Relaxed structures: ReFe3

The outermost plane of Fe on both faces of a (0001) film of ReFe3 was replaced by Ru, Os or Ir. The film has 20 atoms in its cell. They relaxed, at the in-plane lattice that an earlier step gave it.

A (0001) film of ReFe3, about 10 Å thick ({0001} on the underlying hexagonal axes), relaxed in PBEsol (doubtful):
20
Lattice="5.0279 0 0 -2.5139 4.3543 0 0 0 21.0143" pbc="T T F"
Fe 0 1.44 6.562
Re 2.514 1.451 6.583
Fe -1.267 3.634 6.562
Fe 1.267 3.634 6.562
Fe 1.228 0.709 8.481
Fe 3.8 0.709 8.481
Re 0 2.903 8.505
Fe 2.514 2.937 8.481
Fe 0 1.405 10.507
Re 2.514 1.451 10.507
Fe -1.298 3.652 10.507
Fe 1.297 3.652 10.507
Fe 1.228 0.709 12.533
Fe 3.8 0.709 12.533
Re 0 2.903 12.51
Fe 2.514 2.937 12.533
Re 2.514 1.451 14.432
Fe 0 1.44 14.453
Fe -1.267 3.634 14.453
Fe 1.267 3.634 14.453

A (0001) film of ReFe3, about 10 Å thick ({0001} on the underlying hexagonal axes), with Ru for the outermost Fe, relaxed in PBEsol (doubtful):
20
Lattice="5.0279 0 0 -2.5139 4.3543 0 0 0 20.8894" pbc="T T F"
Ru 0 1.45 6.321
Ru -1.258 3.629 6.321
Ru 1.258 3.629 6.321
Re 2.514 1.451 6.521
Fe 1.223 0.706 8.428
Fe 3.805 0.706 8.428
Fe 2.514 2.943 8.428
Re 0 2.903 8.457
Fe 0 1.413 10.445
Re 2.514 1.451 10.445
Fe -1.29 3.648 10.445
Fe 1.29 3.648 10.445
Re 0 2.903 12.432
Fe 1.223 0.706 12.462
Fe 3.805 0.706 12.462
Fe 2.514 2.943 12.462
Re 2.514 1.451 14.368
Ru 0 1.45 14.569
Ru -1.258 3.629 14.569
Ru 1.258 3.629 14.569

A (0001) film of ReFe3, about 10 Å thick ({0001} on the underlying hexagonal axes), with Os for the outermost Fe, relaxed in PBEsol (doubtful):
20
Lattice="5.0279 0 0 -2.5139 4.3543 0 0 0 20.8894" pbc="T T F"
Os 0 1.451 6.296
Os -1.257 3.629 6.296
Os 1.257 3.629 6.296
Re 2.514 1.451 6.494
Fe 1.217 0.703 8.423
Fe 3.81 0.703 8.423
Fe 2.514 2.949 8.423
Re 0 2.903 8.469
Fe 0 1.408 10.445
Re 2.514 1.451 10.445
Fe -1.295 3.65 10.445
Fe 1.295 3.65 10.445
Re 0 2.903 12.421
Fe 1.217 0.703 12.467
Fe 3.81 0.703 12.467
Fe 2.514 2.949 12.467
Re 2.514 1.451 14.396
Os 0 1.451 14.593
Os -1.257 3.629 14.593
Os 1.257 3.629 14.593

A (0001) film of ReFe3, about 10 Å thick ({0001} on the underlying hexagonal axes), with Ir for the outermost Fe, relaxed in PBEsol (doubtful):
20
Lattice="5.0279 0 0 -2.5139 4.3543 0 0 0 20.8894" pbc="T T F"
Ir 0 1.458 6.285
Ir -1.252 3.625 6.285
Ir 1.252 3.625 6.285
Re 2.514 1.451 6.522
Fe 1.215 0.701 8.45
Fe 3.813 0.701 8.45
Re 0 2.903 8.456
Fe 2.514 2.951 8.45
Fe 0 1.436 10.445
Re 2.514 1.451 10.445
Fe -1.271 3.636 10.445
Fe 1.271 3.636 10.445
Fe 1.215 0.701 12.439
Fe 3.813 0.701 12.439
Re 0 2.903 12.434
Fe 2.514 2.951 12.439
Re 2.514 1.451 14.367
Ir 0 1.458 14.604
Ir -1.252 3.625 14.604
Ir 1.252 3.625 14.604
